Relaxed structures: MgAg

In MgAg, a fraction x of the Ag atoms was replaced by Au. Every composition used one cell of 4 atoms with 2 of these sites, and the atoms and the lattice relaxed.

MgAg (Pm-3m), relaxed in PW91 (Quantum ESPRESSO):
{"group": "Pm-3m", "cell": {"a": 3.33}, "sites": [["Ag", "1a", 0, 0, 0], ["Mg", "1b", 0.5, 0.5, 0.5]]}

Mg2AgAu (Fm-3m), relaxed in PBEsol (VASP):
{"group": "Fm-3m", "cell": {"a": 6.525}, "sites": [["Ag", "4b", 0, 0, 0.5], ["Au", "4a", 0, 0, 0], ["Mg", "8c", 0.25, 0.25, 0.25]]}

Mg2AgAu (Fm-3m), relaxed in PW91 (Quantum ESPRESSO):
{"group": "Fm-3m", "cell": {"a": 6.621}, "sites": [["Ag", "4b", 0, 0, 0.5], ["Au", "4a", 0, 0, 0], ["Mg", "8c", 0.25, 0.25, 0.25]]}

MgAu (Pm-3m), relaxed in PBEsol (VASP):
{"group": "Pm-3m", "cell": {"a": 3.255}, "sites": [["Au", "1a", 0, 0, 0], ["Mg", "1b", 0.5, 0.5, 0.5]]}

MgAu (Pm-3m), relaxed in PW91 (Quantum ESPRESSO):
{"group": "Pm-3m", "cell": {"a": 3.304}, "sites": [["Au", "1a", 0, 0, 0], ["Mg", "1b", 0.5, 0.5, 0.5]]}
